Orthorhombic ReRh2 from first principles

ReRh2 was built from WRh2 (Immm) by replacing W by Re.

Method
The geometry is from r2SCAN (our DFT code, 500 eV cutoff) under symmetry constraints. Values from the hybrid HSE06 (our DFT code) follow a separate relaxation.

Computing times, on virtual CPUs of a shared AMD EPYC server
Method | k-points | One run
r2SCAN (our DFT code) | 14×14×14 | 61 s on 1 CPU
r2SCAN+SOC (our DFT code) | 14×14×14 | 58 s on 2 CPUs
MS-PBEl (VASP) | 14×14×14 | not given
HSE06 (our DFT code) | 11×11×11 | 24 s on 6 CPUs
HISS (our DFT code) | 11×11×11 | 26 s on 6 CPUs
PBEsol+DMFT (w2dynamics) | 16×16×16 | not given
One run is the wall time to compute the 3-atom cell from scratch, at fixed geometry with those k-points, plus any analysis of its bands, orbitals and charges, which differs between methods. DMFT's k-points and times are for primitive cells, which can have fewer atoms, and one run covers its bands and all the iterations of its loop.

The plasma energy is the unscreened one, from the bands' slopes on the Fermi surface, which was sampled on a fine grid of its own, and not on the k-mesh. It is not the plasmon's energy, which is shifted by transitions between bands. Among metals that have been measured, Drude fits to optical data mostly come within 10% of such values for simple and noble metals. They are up to about 40% lower for transition metals and their compounds, and lower still for strongly correlated ones. The mean over directions is a root mean square. Spin-orbit coupling can matter with Re: in tests on metals with 5d elements, it lowered the plasma energy by 5% typically and 17% at most. The resistivity is only the part that phonons cause in a perfect, ordered crystal, by the Boltzmann equation with harmonic phonons and no thermal expansion. In tests, half of 74 compounds measured 1.1 to 2 times r2SCAN's value, or 1.2 to 2.1 times PBEsol's, in part from their defects. A quarter measured more, carbides often several times as much, and a few about a third less than was computed. Spin-orbit coupling is left out, and can matter with Re: in tests with Ta, W, Re, Ir and Pt, leaving it out put the resistivity 4 to 36% low. The mean over directions is the inverse of the mean conductivity, and is near a polycrystal's value. HSE06 tends to make a metal's bands too wide and its moments too large, so a GGA is often nearer to measurement.

Structure
{"space_group": "Immm (No. 71)", "abc_angstrom": [2.693, 3.823, 8.116], "angles": [90, 90, 90], "sites": [["Rh", "4i", 0, 0, 0.3362], ["Re", "2a", 0, 0, 0]]}

Stability
At 0 K, r2SCAN finds no imaginary vibration in a supercell of 375 atoms.

Properties
Method | Formation energy (eV/atom) | Volume per atom (Å³) | Resistivity from phonons at 300 K (mean over directions), in μΩ cm | Drude plasma energy (mean over directions), in eV
r2SCAN | −0.135 | 13.92 | 13.0 | 7.01
HSE06 | −0.193 | 13.70 | n/a | n/a

It has no band gap in r2SCAN, and the states at the Fermi level are mainly Rh d and Re d. It has none in HSE06 or HISS either. Dynamical mean-field theory (PBEsol+DMFT in w2dynamics; U = 4.5 eV and J = 0.67 eV on Rh d) describes the paramagnet at 600 K. Such results depend on U and J. The paramagnet is a Fermi liquid. It has a mass enhancement of 1.1 and no large unscreened d moment.

Experiment
A sample of this composition has been made, with a cell that fits P63/mmc (quoted by Gromilov et al., 2011).